Relaxed structures: Cu2WP2Cl2

Sheets with different numbers of (001) layers were taken from layered Cu2WP2Cl2, stacked as in the bulk. Indices refer to the conventional cell of the ordered crystal (Fmm2). Each sheet stands free in vacuum, and its atoms and in-plane lattice relaxed.

Cu2WP2Cl2 (Fmm2), relaxed in PBE+D3(BJ):
{"group": "Fmm2", "cell": {"a": 7.485, "b": 7.954, "c": 9.995}, "sites": [["Cl", "8d", 0.2378, 0, 0.6371], ["Cu", "8b", 0.25, 0.25, 0.4894], ["P", "8c", 0, 0.216, 0.8667], ["W", "4a", 0, 0, 0.0136]]}

A sheet of Cu2WP2Cl2 (Fmm2), 1 layer, relaxed in r2SCAN+D3(BJ):
7
Lattice="5.4517 -0.0827 0 -0.4138 5.4367 0 0 0 15.7028" pbc="T T F"
P 4.217 1.079 6.476
P 0.821 4.275 6.476
Cu 2.726 -0.041 7.718
Cu -0.207 2.718 7.718
W 0 0 7.943
Cl 1.32 1.403 9.248
Cl 3.718 3.951 9.248

A sheet of Cu2WP2Cl2 (Fmm2), 1 layer, relaxed in PBE+D3(BJ):
7
Lattice="5.4651 -0.1131 0 -0.445 5.4481 0 0 0 15.7028" pbc="T T F"
P 4.234 1.045 6.456
P 0.786 4.29 6.456
Cu 2.733 -0.057 7.718
Cu -0.222 2.724 7.718
W 0 0 7.953
Cl 1.323 1.406 9.263
Cl 3.697 3.929 9.263

A sheet of Cu2WP2Cl2 (Fmm2), 2 layers, relaxed in r2SCAN+D3(BJ):
14
Lattice="5.4479 -0.0453 0 -0.3762 5.4351 0 0 0 20.7001" pbc="T T F"
P 4.21 1.119 6.367
P 0.861 4.27 6.367
Cu 2.724 -0.023 7.603
Cu -0.188 2.718 7.603
W 0 0 7.828
Cl 1.331 1.414 9.1
Cl 3.741 3.975 9.1
P 3.775 1.529 11.603
P 1.297 3.861 11.603
Cu 2.724 -0.023 12.828
Cu -0.188 2.718 12.828
W 2.536 2.695 13.064
Cl 1.215 1.291 14.37
Cl 3.856 4.098 14.37

A sheet of Cu2WP2Cl2 (Fmm2), 2 layers, relaxed in PBE+D3(BJ):
14
Lattice="5.4572 -0.0614 0 -0.3929 5.4434 0 0 0 20.7001" pbc="T T F"
P 4.221 1.101 6.408
P 0.843 4.281 6.408
Cu 2.729 -0.031 7.662
Cu -0.196 2.722 7.662
W 0 0 7.897
Cl 1.335 1.419 9.167
Cl 3.729 3.963 9.167
P 3.769 1.527 11.528
P 1.296 3.855 11.528
Cu 2.729 -0.031 12.767
Cu -0.196 2.722 12.767
W 2.532 2.691 13.019
Cl 1.208 1.283 14.328
Cl 3.857 4.099 14.328

A sheet of Cu2WP2Cl2 (Fmm2), 3 layers, relaxed in r2SCAN+D3(BJ):
21
Lattice="5.4444 -0.016 0 -0.3468 5.4334 0 0 0 25.6973" pbc="T T F"
P 4.206 1.149 6.299
P 0.891 4.268 6.299
Cu 2.722 -0.008 7.524
Cu -0.173 2.717 7.524
W 0 0 7.759
Cl 1.339 1.423 9.005
Cl 3.759 3.994 9.005
P 3.795 1.536 11.489
P 1.302 3.881 11.489
Cu 2.722 -0.008 12.714
Cu -0.173 2.717 12.714
W 2.549 2.709 12.938
Cl 1.216 1.292 14.198
Cl 3.882 4.125 14.198
P 4.199 1.156 16.688
P 0.898 4.262 16.688
Cu 2.722 -0.008 17.906
Cu -0.173 2.717 17.906
W 0 0 18.141
Cl 1.314 1.396 19.47
Cl 3.784 4.021 19.47

A sheet of Cu2WP2Cl2 (Fmm2), 3 layers, relaxed in PBE+D3(BJ):
21
Lattice="5.4511 -0.0244 0 -0.3555 5.4395 0 0 0 25.6973" pbc="T T F"
P 4.215 1.138 6.404
P 0.88 4.277 6.404
Cu 2.726 -0.012 7.645
Cu -0.178 2.72 7.645
W 0 0 7.893
Cl 1.344 1.429 9.136
Cl 3.751 3.987 9.136
P 3.793 1.536 11.475
P 1.303 3.879 11.475
Cu 2.726 -0.012 12.711
Cu -0.178 2.72 12.711
W 2.548 2.708 12.952
Cl 1.209 1.284 14.206
Cl 3.887 4.131 14.206
P 4.208 1.145 16.55
P 0.887 4.27 16.55
Cu 2.726 -0.012 17.78
Cu -0.178 2.72 17.78
W 0 0 18.032
Cl 1.317 1.4 19.366
Cl 3.779 4.016 19.366

A sheet of Cu2WP2Cl2 (Fmm2), 4 layers, relaxed in r2SCAN+D3(BJ):
28
Lattice="5.4458 -0.0126 0 -0.3434 5.435 0 0 0 30.6946" pbc="T T F"
P 4.207 1.153 6.223
P 0.895 4.27 6.223
Cu 2.723 -0.006 7.446
Cu -0.172 2.717 7.446
W 0 0 7.682
Cl 1.34 1.424 8.926
Cl 3.762 3.998 8.926
P 3.798 1.538 11.406
P 1.304 3.884 11.406
Cu 2.723 -0.006 12.629
Cu -0.172 2.717 12.629
W 2.551 2.711 12.854
Cl 1.216 1.292 14.105
Cl 3.887 4.131 14.105
P 4.198 1.162 16.576
P 0.904 4.261 16.576
Cu 2.723 -0.006 17.8
Cu -0.172 2.717 17.8
W 0 0 18.023
Cl 1.332 1.416 19.284
Cl 3.77 4.007 19.284
P 3.797 1.539 21.771
P 1.305 3.884 21.771
Cu 2.723 -0.006 22.987
Cu -0.172 2.717 22.987
W 2.551 2.711 23.222
Cl 1.238 1.316 24.553
Cl 3.864 4.107 24.553

A sheet of Cu2WP2Cl2 (Fmm2), 4 layers, relaxed in PBE+D3(BJ):
28
Lattice="5.4528 -0.0195 0 -0.3508 5.4415 0 0 0 30.6946" pbc="T T F"
P 4.216 1.144 6.391
P 0.886 4.278 6.391
Cu 2.726 -0.01 7.629
Cu -0.175 2.721 7.629
W 0 0 7.878
Cl 1.345 1.43 9.119
Cl 3.757 3.992 9.119
P 3.796 1.539 11.455
P 1.306 3.883 11.455
Cu 2.726 -0.01 12.689
Cu -0.175 2.721 12.689
W 2.551 2.711 12.931
Cl 1.208 1.284 14.174
Cl 3.894 4.138 14.174
P 4.206 1.154 16.499
P 0.896 4.268 16.499
Cu 2.726 -0.01 17.734
Cu -0.175 2.721 17.734
W 0 0 17.973
Cl 1.338 1.422 19.23
Cl 3.764 4 19.23
P 3.794 1.541 21.572
P 1.308 3.881 21.572
Cu 2.726 -0.01 22.8
Cu -0.175 2.721 22.8
W 2.551 2.711 23.053
Cl 1.234 1.312 24.387
Cl 3.868 4.11 24.387
